Relaxed structures: Sr2ZrTiO6

A uniaxial stress strained Sr2ZrTiO6 along [110]. Positive strain is tensile. The atoms and the rest of the lattice relaxed, so that the only stress is the imposed one.

Sr2ZrTiO6 (I4/m), -0.75% uniaxial strain along [110], relaxed in r2SCAN (VASP):
{"group": "C2/m", "cell": {"a": 7.932, "b": 8.13, "c": 5.63, "beta": 134.73}, "sites": [["O", "4g", 0, 0.2431, 0], ["O", "4i", 0.1985, 0, 0.9126], ["O", "4i", 0.2143, 0.5, 0.5149], ["Sr", "4h", 0, 0.2496, 0.5], ["Ti", "2a", 0, 0, 0], ["Zr", "2b", 0, 0.5, 0]]}

Sr2ZrTiO6 (I4/m), -0.75% uniaxial strain along [110], relaxed in PBEsol (VASP):
{"group": "C2/m", "cell": {"a": 7.886, "b": 8.101, "c": 5.598, "beta": 134.73}, "sites": [["O", "4g", 0, 0.2431, 0], ["O", "4i", 0.195, 0, 0.9057], ["O", "4i", 0.2111, 0.5, 0.5151], ["Sr", "4h", 0, 0.2496, 0.5], ["Ti", "2a", 0, 0, 0], ["Zr", "2b", 0, 0.5, 0]]}

Sr2ZrTiO6 (I4/m), -1.5% uniaxial strain along [110], relaxed in r2SCAN (VASP):
{"group": "C2/m", "cell": {"a": 7.872, "b": 8.147, "c": 5.61, "beta": 134.46}, "sites": [["O", "4g", 0, 0.2432, 0], ["O", "4i", 0.1965, 0, 0.909], ["O", "4i", 0.2132, 0.5, 0.5148], ["Sr", "4h", 0, 0.2492, 0.5], ["Ti", "2a", 0, 0, 0], ["Zr", "2b", 0, 0.5, 0]]}

Sr2ZrTiO6 (I4/m), -1.5% uniaxial strain along [110], relaxed in PBEsol (VASP):
{"group": "C2/m", "cell": {"a": 7.827, "b": 8.118, "c": 5.577, "beta": 134.46}, "sites": [["O", "4g", 0, 0.2433, 0], ["O", "4i", 0.1931, 0, 0.9022], ["O", "4i", 0.21, 0.5, 0.515], ["Sr", "4h", 0, 0.2492, 0.5], ["Ti", "2a", 0, 0, 0], ["Zr", "2b", 0, 0.5, 0]]}

Sr2ZrTiO6 (I4/m), -2.25% uniaxial strain along [110], relaxed in r2SCAN (VASP):
{"group": "C2/m", "cell": {"a": 7.812, "b": 8.164, "c": 5.59, "beta": 134.18}, "sites": [["O", "4g", 0, 0.2434, 0], ["O", "4i", 0.1945, 0, 0.9053], ["O", "4i", 0.212, 0.5, 0.5147], ["Sr", "4h", 0, 0.2487, 0.5], ["Ti", "2a", 0, 0, 0], ["Zr", "2b", 0, 0.5, 0]]}

Sr2ZrTiO6 (I4/m), -2.25% uniaxial strain along [110], relaxed in PBEsol (VASP):
{"group": "C2/m", "cell": {"a": 7.767, "b": 8.135, "c": 5.557, "beta": 134.18}, "sites": [["O", "4g", 0, 0.2434, 0], ["O", "4i", 0.191, 0, 0.8984], ["O", "4i", 0.2089, 0.5, 0.5149], ["Sr", "4h", 0, 0.2487, 0.5], ["Ti", "2a", 0, 0, 0], ["Zr", "2b", 0, 0.5, 0]]}

Sr2ZrTiO6 (I4/m), -2.25% uniaxial strain along [110], other dimensions held, relaxed in r2SCAN (VASP):
{"group": "C2/m", "cell": {"a": 7.812, "b": 8.113, "c": 5.588, "beta": 134.35}, "sites": [["O", "4g", 0, 0.2432, 0], ["O", "4i", 0.1946, 0, 0.9056], ["O", "4i", 0.2118, 0.5, 0.5147], ["Sr", "4h", 0, 0.249, 0.5], ["Ti", "2a", 0, 0, 0], ["Zr", "2b", 0, 0.5, 0]]}

Sr2ZrTiO6 (I4/m), -2.25% uniaxial strain along [110], other dimensions held, relaxed in PBEsol (VASP):
{"group": "C2/m", "cell": {"a": 7.767, "b": 8.085, "c": 5.556, "beta": 134.35}, "sites": [["O", "4g", 0, 0.2432, 0], ["O", "4i", 0.1911, 0, 0.8986], ["O", "4i", 0.2087, 0.5, 0.5148], ["Sr", "4h", 0, 0.249, 0.5], ["Ti", "2a", 0, 0, 0], ["Zr", "2b", 0, 0.5, 0]]}
